Trigonal Cs5RbF6 from first principles

This crystal was derived from Cs5RbCl6 (P-3m1; itself made from CsCl by substitution) by replacing Cl by F.

How was it computed?
We optimised the atoms and lattice with plane-wave PBEsol in our DFT code, keeping the symmetry. We then ran the hybrid HSE06@PBE (GPAW) on the result. For comparison we relaxed it with the machine-learned potential SevenNet-0.

Computing times, on virtual CPUs of a shared Intel Xeon (Granite Rapids) server
Method | k-points | One run
PBEsol (our DFT code) | 7×7×1 | 35 s on 1 CPU
HSE06@PBE (GPAW) | 4×4×1 | not given
SevenNet-0 | n/a | under 1 s on 1 CPU
One run is the wall time to compute the 12-atom cell from scratch, at fixed geometry with those k-points, plus any analysis of its bands, orbitals and charges, which differs between methods.

Where are the atoms?
{"space_group": "P-3m1 (No. 164)", "abc_angstrom": [4.167, 4.167, 20.46], "angles": [90, 90, 120], "sites": [["F", "2c", 0, 0, 0.245], ["F", "2d", 0.3333, 0.6667, 0.0752], ["F", "2d", 0.6667, 0.3333, 0.415], ["Rb", "1a", 0, 0, 0], ["Cs", "2d", 0.3333, 0.6667, 0.33], ["Cs", "2d", 0.6667, 0.3333, 0.16], ["Cs", "1b", 0, 0, 0.5]]}

What is known of its stability?
At 0 K, PBEsol finds no imaginary vibration at the zone centre.

What does the calculation predict?
Property | Method and value
Band gap (eV) | PBEsol gives 5.41, HSE06@PBE gives 7.51
Formation energy (eV/atom) | PBEsol gives −2.662, SevenNet-0 gives −2.627
Volume per atom (Å³) | PBEsol gives 25.64, SevenNet-0 gives 27.71
Mean static permittivity | PBEsol gives 9.5
Bulk modulus (GPa) | PBEsol gives 26, SevenNet-0 gives 18

In PBEsol the gap is indirect; the valence edge is mainly F p.